Relaxed structures: RhNiCu2

Films of RhNiCu2 with (100) faces were cut to different thicknesses. Each has the bulk's composition, and bare surfaces. The in-plane lattice was held at the bulk's, and all atoms relaxed.

The (100) surface of RhNiCu2 (I-4m2), 3.6 Å film, spin-polarized, relaxed in PBEsol:
8
Lattice="7.1185 0 0 0 3.634 0 0 0 14.8176" pbc="T T F"
Cu 0.143 1.817 6.311
Cu 5.105 0 6.414
Rh 1.94 0 6.705
Ni 3.49 1.817 6.863
Ni 7.049 0 7.954
Rh 5.499 1.817 8.113
Cu 1.546 1.817 8.404
Cu 3.703 0 8.506

The (100) surface of RhNiCu2 (I-4m2), 3.6 Å film, spin-polarized, relaxed in r2SCAN (doubtful):
8
Lattice="7.1212 0 0 0 3.6616 0 0 0 14.8176" pbc="T T F"
Cu 0.112 1.831 6.298
Cu 5.127 0 6.435
Rh 1.935 0 6.667
Ni 3.508 1.831 6.861
Ni 7.069 0 7.957
Rh 5.495 1.831 8.15
Cu 1.566 1.831 8.383
Cu 3.673 0 8.52

The (100) surface of RhNiCu2 (I-4m2), 5.5 Å film, spin-polarized, relaxed in PBEsol:
12
Lattice="7.1185 0 0 0 3.634 0 0 0 16.6351" pbc="T T F"
Rh 1.821 0 6.501
Cu 5.316 0 6.536
Cu 0.012 1.817 6.525
Ni 3.524 1.817 6.637
Ni 0.036 0 8.318
Cu 3.549 0 8.318
Cu 1.744 1.817 8.318
Rh 5.359 1.817 8.318
Ni 3.524 1.817 9.998
Rh 1.821 0 10.134
Cu 5.316 0 10.099
Cu 0.012 1.817 10.11

The (100) surface of RhNiCu2 (I-4m2), 5.5 Å film, spin-polarized, relaxed in r2SCAN (doubtful):
12
Lattice="7.1212 0 0 0 3.6616 0 0 0 16.6351" pbc="T T F"
Rh 1.816 0 6.478
Cu 5.33 0 6.547
Cu 0.001 1.831 6.505
Ni 3.526 1.831 6.61
Ni 0.058 0 8.318
Cu 3.542 0 8.318
Cu 1.748 1.831 8.318
Rh 5.352 1.831 8.318
Ni 3.526 1.831 10.025
Cu 5.33 0 10.088
Cu 0.001 1.831 10.13
Rh 1.816 0 10.157

The (100) surface of RhNiCu2 (I-4m2), 7.3 Å film, spin-polarized, relaxed in PBEsol:
16
Lattice="7.1185 0 0 0 3.634 0 0 0 18.4527" pbc="T T F"
Cu 5.274 0 6.494
Cu 0.047 1.817 6.512
Rh 1.844 0 6.557
Ni 3.503 1.817 6.648
Ni 0.009 0 8.246
Rh 5.347 1.817 8.245
Cu 3.559 0 8.372
Cu 1.773 1.817 8.37
Cu 5.332 0 10.083
Cu -0.001 1.817 10.081
Rh 1.788 0 10.208
Ni 3.568 1.817 10.207
Ni 7.062 0 11.805
Cu 3.606 0 11.94
Rh 5.403 1.817 11.896
Cu 1.715 1.817 11.959

The (100) surface of RhNiCu2 (I-4m2), 7.3 Å film, spin-polarized, relaxed in r2SCAN (doubtful):
16
Lattice="7.1212 0 0 0 3.6616 0 0 0 18.4527" pbc="T T F"
Rh 1.836 0 6.539
Cu 5.286 0 6.476
Cu 0.039 1.831 6.475
Ni 3.504 1.831 6.627
Ni 0.016 0 8.229
Rh 5.349 1.831 8.229
Cu 3.558 0 8.369
Cu 1.774 1.831 8.365
Cu 5.335 0 10.088
Cu 7.119 1.831 10.084
Rh 1.789 0 10.224
Ni 3.577 1.831 10.224
Ni 7.065 0 11.826
Rh 5.397 1.831 11.913
Cu 3.6 0 11.977
Cu 1.726 1.831 11.977
